Relaxed structures: TiNbCAs

One point defect at a time was put into TiNbCAs: Nb vacancy; As interstitial. The perfect cell has 32 atoms. Its lattice was held, and the atoms relaxed.

TiNbCAs (P63mc), relaxed in r2SCAN (VASP):
{"group": "P6_3mc", "cell": {"a": 3.277, "c": 11.861}, "sites": [["As", "2b", "1/3", "2/3", 0.8469], ["C", "2a", 0, 0, 0.0912], ["Nb", "2b", "1/3", "2/3", 0.1915], ["Ti", "2b", "1/3", "2/3", 0.4995]]}

TiNbCAs (P63mc), relaxed in PBEsol (Quantum ESPRESSO):
{"group": "P6_3mc", "cell": {"a": 3.237, "c": 11.859}, "sites": [["As", "2b", "1/3", "2/3", 0.6526], ["C", "2a", 0, 0, 0.409], ["Nb", "2b", "1/3", "2/3", 0.3093], ["Ti", "2b", "1/3", "2/3", 0]]}

A neutral Nb vacancy in TiNbCAs (P63mc), 32-atom cell, relaxed in r2SCAN (VASP):
{"group": "P3m1", "cell": {"a": 6.555, "c": 11.861}, "sites": [["As", "1a", 0, 0, 0.6521], ["As", "1c", "2/3", "1/3", 0.1545], ["As", "3d", 0.005, 0.5025, 0.6525], ["As", "3d", 0.1612, 0.3224, 0.1539], ["C", "1b", "1/3", "2/3", 0.4044], ["C", "1b", "1/3", "2/3", 0.9071], ["C", "3d", 0.3362, 0.1681, 0.9089], ["C", "3d", 0.3482, 0.1741, 0.4108], ["Nb", "1c", "2/3", "1/3", 0.808], ["Nb", "3d", 0.1658, 0.3315, 0.8087], ["Nb", "3d", 0.5029, 0.0058, 0.3103], ["Ti", "1a", 0, 0, 0.9999], ["Ti", "1c", "2/3", "1/3", 0.5086], ["Ti", "3d", 0.0032, 0.5016, 0.0008], ["Ti", "3d", 0.1613, 0.3226, 0.4953]]}

A neutral Nb vacancy in TiNbCAs (P63mc), 32-atom cell, relaxed in PBEsol (Quantum ESPRESSO):
{"group": "P3m1", "cell": {"a": 6.475, "c": 11.859}, "sites": [["As", "1a", 0, 0, 0.6518], ["As", "1c", "2/3", "1/3", 0.1541], ["As", "3d", 0.0055, 0.5028, 0.6517], ["As", "3d", 0.1597, 0.3195, 0.1547], ["C", "1b", "1/3", "2/3", 0.4052], ["C", "1b", "1/3", "2/3", 0.9077], ["C", "3d", 0.3364, 0.1682, 0.909], ["C", "3d", 0.3454, 0.1727, 0.4103], ["Nb", "1c", "2/3", "1/3", 0.8086], ["Nb", "3d", 0.166, 0.3321, 0.8095], ["Nb", "3d", 0.5026, 0.0052, 0.3113], ["Ti", "1a", 0, 0, 0.9982], ["Ti", "1c", "2/3", "1/3", 0.5074], ["Ti", "3d", 0.0028, 0.5014, 0.9998], ["Ti", "3d", 0.1616, 0.3232, 0.4954]]}

A neutral As interstitial in TiNbCAs (P63mc), 32-atom cell, relaxed in r2SCAN (VASP):
{"group": "P3m1", "cell": {"a": 6.555, "c": 11.861}, "sites": [["As", "1a", 0, 0, 0.6547], ["As", "1b", "1/3", "2/3", 0.1557], ["As", "1c", "2/3", "1/3", 0.1551], ["As", "3d", 0.0015, 0.5008, 0.6549], ["As", "3d", 0.1312, 0.2623, 0.1544], ["C", "1b", "1/3", "2/3", 0.4175], ["C", "1b", "1/3", "2/3", 0.9041], ["C", "3d", 0.341, 0.1705, 0.9053], ["C", "3d", 0.3419, 0.171, 0.4177], ["Nb", "1a", 0, 0, 0.3325], ["Nb", "1c", "2/3", "1/3", 0.8066], ["Nb", "3d", 0.1675, 0.3351, 0.8077], ["Nb", "3d", 0.5024, 0.0048, 0.3172], ["Ti", "1a", 0, 0, 0.9813], ["Ti", "1c", "2/3", "1/3", 0.5092], ["Ti", "3d", 0.1682, 0.3365, 0.507], ["Ti", "3d", 0.502, 0.0039, 0.9969]]}

A neutral As interstitial in TiNbCAs (P63mc), 32-atom cell, relaxed in PBEsol (Quantum ESPRESSO):
{"group": "P3m1", "cell": {"a": 6.475, "c": 11.859}, "sites": [["As", "1a", 0, 0, 0.6544], ["As", "1b", "1/3", "2/3", 0.1554], ["As", "1c", "2/3", "1/3", 0.1547], ["As", "3d", 0.0013, 0.5007, 0.6545], ["As", "3d", 0.1305, 0.261, 0.1537], ["C", "1b", "1/3", "2/3", 0.4169], ["C", "1b", "1/3", "2/3", 0.9052], ["C", "3d", 0.3403, 0.1701, 0.9056], ["C", "3d", 0.3411, 0.1705, 0.418], ["Nb", "1a", 0, 0, 0.3326], ["Nb", "1c", "2/3", "1/3", 0.8072], ["Nb", "3d", 0.1677, 0.3354, 0.8082], ["Nb", "3d", 0.5023, 0.0046, 0.3175], ["Ti", "1a", 0, 0, 0.9813], ["Ti", "1c", "2/3", "1/3", 0.5086], ["Ti", "3d", 0.1683, 0.3366, 0.5066], ["Ti", "3d", 0.5017, 0.0035, 0.997]]}
